Computed properties of Pb2Sb3AsO12 (P312)

Pb2Sb3AsO12 was built from PbAs2O6 (P-31m) by replacing 75% of the As by Sb in an ordered pattern. Its cell repeats the parent's along one axis only, so it is a superlattice, whose gap and energy can be far from those of a well-mixed alloy.

Method
GPAW relaxed the cell in PBEsol, with GPAW's PBE PAW data sets, plane waves to 800 eV, Gaussian smearing of 0.02 eV. That geometry also served for the hybrid HSE06 (VASP).

Computing times, on virtual CPUs of a shared server
Method | k-points | One run
PBEsol (GPAW) | 5×5×2 | 4.1 min on 4 CPUs
r2SCAN (VASP) | 5×5×2 | not given
HSE06 (VASP) | 3×3×1 | not given
One run is the wall time to compute the 18-atom cell from scratch, at fixed geometry with those k-points, plus any analysis of its bands, orbitals and charges, which differs between methods.

The HSE06 k-mesh misses a band edge, which was reached by a step of 0.30 eV along the PBEsol bands. Spin-orbit coupling is left out of the properties listed below, though the crystal holds Pb.

Structure
The crystal is trigonal (P312). Its primitive cell in fractional coordinates:
a, b, c = 5.222, 5.222, 10.778 Å; α, β, γ = 90°, 90°, 120°
O 0.375 0.3749 0.3539
O 0.3757 0.3942 0.8496
O 0.6251 0.0001 0.3539
O 0.6058 0.9815 0.8496
O 0.9999 0.625 0.3539
O 0.0185 0.6243 0.8496
O 0.375 0.0001 0.1461
O 0.3757 0.9815 0.6504
O 0.9999 0.3749 0.1461
O 0.0185 0.3942 0.6504
O 0.6251 0.625 0.1461
O 0.6058 0.6243 0.6504
Sb 0.6667 0.3333 0.25
Sb 0.6667 0.3333 0.75
Sb 0.3333 0.6667 0.25
As 0.3333 0.6667 0.75
Pb 0 0 0.996
Pb 0 0 0.504

Properties
Property | PBEsol | HSE06
Band gap (eV) | 1.90 | 3.17
Formation energy (eV/atom) | −1.423 | n/a
Volume per atom (Å³) | 14.14 | n/a

In PBEsol the gap is indirect; the valence edge is mainly O p and Pb s; the conduction edge is mainly O p, Sb s and O s.

Stability
At 0 K, the machine-learned potential SevenNet-l3i5 finds no imaginary vibration in a supercell of 72 atoms.